Crystal record: Er2Mn2Ge3 (Cmcm)

The starting structure is that of Li2Pr2Ge3 (Cmcm), with Pr replaced by Er, and Li replaced by Mn.

Method
VASP relaxed the atoms and the lattice in PBE, with PBE PAW potentials (Mn_pv, Ge_d, Er_3), a 520 eV cutoff, Gaussian smearing of 0.1 eV and 7×4×2 k-points along the computed cell's own vectors. The spins are collinear and spin–orbit coupling is left out, so no moment has an orbital part. An atom's moment is the part within a sphere round it, so the atoms' moments needn't add up to the cell's. In a test, such moments on V to Ni lay typically 0.2 to 0.4 μB from measured ordered moments. In a test, a search of spin orders like the one below ended with antiparallel spins for three in four known antiferromagnets, and with parallel ones for seven in eight ferromagnets.

Computing times, on virtual CPUs of a shared server
Method | k-points | Work | Runs | Total CPU time
PBE (VASP) | 7×4×2 | 1 cell of 28 atoms, relaxed | 8 | 20 h
A total includes any relaxation, mostly from another method's geometry, and further runs for band edges, spin states, other properties or references, whose cells and meshes can differ.

The 4f electrons of Er are frozen in the core, as in Er³⁺, so no computed moment includes theirs. By Hund's rules the free ion has 9 μB, from spin and orbit together, and a crystal's field can lower that. The PBE formation energy is against the pure elements, each relaxed by the same method, and has no fitted corrections. In a test on known compounds, such values lay typically 0.05 eV per atom from measured enthalpies, and over 0.18 in one case of ten. It doesn't show whether the crystal is stable against other compounds.

Structure
The crystal is orthorhombic (Cmcm). Its 28-atom cell in JSON:
{"lattice_angstrom": [[4.0843, 0.0, 0.0], [0.0, 0.0, 7.0535], [0.0, -17.7154, 0.0]], "species": ["Mn", "Mn", "Mn", "Mn", "Mn", "Mn", "Mn", "Mn", "Ge", "Ge", "Ge", "Ge", "Ge", "Ge", "Ge", "Ge", "Ge", "Ge", "Ge", "Ge", "Er", "Er", "Er", "Er", "Er", "Er", "Er", "Er"], "fractional": [[0.5, 0.4411, 0.3026], [0.0, 0.5589, 0.1974], [0.5, 0.0589, 0.3026], [0.0, 0.9411, 0.1974], [0.0, 0.4411, 0.8026], [0.5, 0.5589, 0.6974], [0.0, 0.0589, 0.8026], [0.5, 0.9411, 0.6974], [0.5, 0.9371, 0.4344], [0.0, 0.0629, 0.0656], [0.5, 0.5629, 0.4344], [0.0, 0.4371, 0.0656], [0.5, 0.75, 0.225], [0.0, 0.25, 0.275], [0.0, 0.9371, 0.9344], [0.5, 0.0629, 0.5656], [0.0, 0.5629, 0.9344], [0.5, 0.4371, 0.5656], [0.0, 0.75, 0.725], [0.5, 0.25, 0.775], [0.5, 0.75, 0.0558], [0.0, 0.25, 0.4442], [0.0, 0.75, 0.3441], [0.5, 0.25, 0.1559], [0.0, 0.75, 0.5558], [0.5, 0.25, 0.9442], [0.5, 0.75, 0.8441], [0.0, 0.25, 0.6559]]}

Spin moments in μB, without the 4f electrons of Er, in the same order of atoms:
PBE: 2.51 2.51 2.51 2.51 −2.51 −2.51 −2.51 −2.51 −0.03 −0.03 −0.03 −0.03 −0.10 −0.10 0.03 0.03 0.03 0.03 0.10 0.10 −0.10 −0.10 −0.08 −0.08 0.10 0.10 0.08 0.08

Results
Net spin moment of the 28-atom cell, without the 4f electrons of Er: PBE gives 0.00 μB
Formation energy: PBE gives −0.502 eV/atom
Volume: PBE gives 18.23 Å³ per atom

In PBE the state given has antiparallel spins that cancel, and no gap or one of under 0.1 eV. Its spins started with sizes of 4 μB on Mn. The cell was doubled to hold this order. The crystal was first relaxed from a start with parallel spins, and two other patterns of signs were then tried at that geometry. The lower lay 7 meV per atom of Mn below the first state, so it was relaxed in its turn and is the one given. The first had parallel spins, with a net moment of 19.86 μB for this cell. So small a difference leaves the true order open. The relaxation kept the symmetry of the atoms and their starting spins. Any distortions of under 0.02 Å were then averaged out.